Tetragonal HfPt2Si2 from first principles

HfPt2Si2 was modelled from HfNi2Si2 (I4/mmm) by replacing Ni by Pt.

Method
We optimised the atoms and lattice with plane-wave r2SCAN in our DFT code, keeping the symmetry. For comparison we relaxed it with the hybrid HSE06 (our DFT code), the machine-learned potential PET-OMat-S and TM (VASP).

Computing times, on virtual CPUs of a shared AMD EPYC server
Method | k-points | One run
r2SCAN (our DFT code) | 10×10×10 | 48 s on 1 CPU
r2SCAN (GPAW) | 10×10×10 | not given
TM (VASP) | 10×10×10 | not given
r2SCAN+rVV10 (our DFT code) | 10×10×10 | 28 s on 1 CPU
HSE06 (our DFT code) | 8×8×8 | 48 s on 4 CPUs
PET-OMat-S | n/a | under 1 s on 1 CPU
One run is the wall time to compute the 5-atom cell from scratch, at fixed geometry with those k-points, plus any analysis of its bands, orbitals and charges, which differs between methods.

HSE06 tends to make a metal's bands too wide and its moments too large, so a GGA is often nearer to measurement. TM is Tao and Mo's meta-GGA, which comes from an expansion of the density matrix. The density of states is a broadened average over interpolated bands, and can be 20% or more from the value at the Fermi level itself.

Structure
{"space_group": "I4/mmm (No. 139)", "abc_angstrom": [3.984, 3.984, 10.018], "angles": [90, 90, 90], "sites": [["Si", "4e", 0, 0, 0.3884], ["Pt", "4d", 0, 0.5, 0.25], ["Hf", "2a", 0, 0, 0]]}

Properties
Method | Formation energy (eV/atom) | Volume per atom (Å³) | Density of states at E_F (states/eV per atom) | Highest phonon at Γ (cm⁻¹)
r2SCAN | −0.761 | 15.90 | 0.55 | 557
HSE06 | −0.858 | 15.90 | 0.42 | 559
PET-OMat-S | −0.745 | 15.95 | n/a | 551
TM | −0.795 | 15.56 | 0.58 | n/a

It has no band gap in r2SCAN, and the states at the Fermi level are mainly Pt d and Hf d. It has none in HSE06 either.

Stability
At 0 K, r2SCAN finds it unstable, with imaginary vibration at the zone centre (down to 72i cm⁻¹).